Relaxed structures: Mg4GeSiO8

Biaxial strain was applied to Mg4GeSiO8 in the (0001) plane. Positive strain is tensile. The atoms and the rest of the lattice relaxed, so that the only stress is the imposed one.

Mg4GeSiO8 (P3m1), -1.5% biaxial strain in the (0001) plane, relaxed in PBE (VASP):
{"group": "P3m1", "cell": {"a": 5.947, "c": 4.933}, "sites": [["Ge", "1c", "2/3", "1/3", 0.9377], ["Mg", "1b", "1/3", "2/3", 0.9931], ["Mg", "3d", 0.3299, 0.1649, 0.5029], ["O", "1a", 0, 0, 0.7396], ["O", "1c", "2/3", "1/3", 0.2906], ["O", "3d", 0.1456, 0.2911, 0.2211], ["O", "3d", 0.5127, 0.0255, 0.765], ["Si", "1a", 0, 0, 0.0721]]}

Mg4GeSiO8 (P3m1), +1.5% biaxial strain in the (0001) plane, relaxed in PBE (VASP):
{"group": "P3m1", "cell": {"a": 6.128, "c": 4.88}, "sites": [["Ge", "1c", "2/3", "1/3", 0.9358], ["Mg", "1b", "1/3", "2/3", 0.9888], ["Mg", "3d", 0.3295, 0.1647, 0.5025], ["O", "1a", 0, 0, 0.7376], ["O", "1c", "2/3", "1/3", 0.2932], ["O", "3d", 0.1424, 0.2847, 0.2218], ["O", "3d", 0.5154, 0.0309, 0.7658], ["Si", "1a", 0, 0, 0.0741]]}

Mg4GeSiO8 (P3m1), +3% biaxial strain in the (0001) plane, relaxed in PBE (VASP):
{"group": "P3m1", "cell": {"a": 6.218, "c": 4.855}, "sites": [["Ge", "1c", "2/3", "1/3", 0.9347], ["Mg", "1b", "1/3", "2/3", 0.9861], ["Mg", "3d", 0.3292, 0.1646, 0.5024], ["O", "1a", 0, 0, 0.7369], ["O", "1c", "2/3", "1/3", 0.2943], ["O", "3d", 0.1408, 0.2815, 0.2225], ["O", "3d", 0.5168, 0.0335, 0.766], ["Si", "1a", 0, 0, 0.0753]]}

Mg4GeSiO8 (P3m1), +3% biaxial strain in the (0001) plane, other dimensions held, relaxed in PBE (VASP):
{"group": "P3m1", "cell": {"a": 6.218, "c": 4.906}, "sites": [["Ge", "1c", "2/3", "1/3", 0.9349], ["Mg", "1b", "1/3", "2/3", 0.9853], ["Mg", "3d", 0.3294, 0.1647, 0.5023], ["O", "1a", 0, 0, 0.7395], ["O", "1c", "2/3", "1/3", 0.292], ["O", "3d", 0.1406, 0.2813, 0.2227], ["O", "3d", 0.517, 0.0341, 0.7659], ["Si", "1a", 0, 0, 0.0756]]}
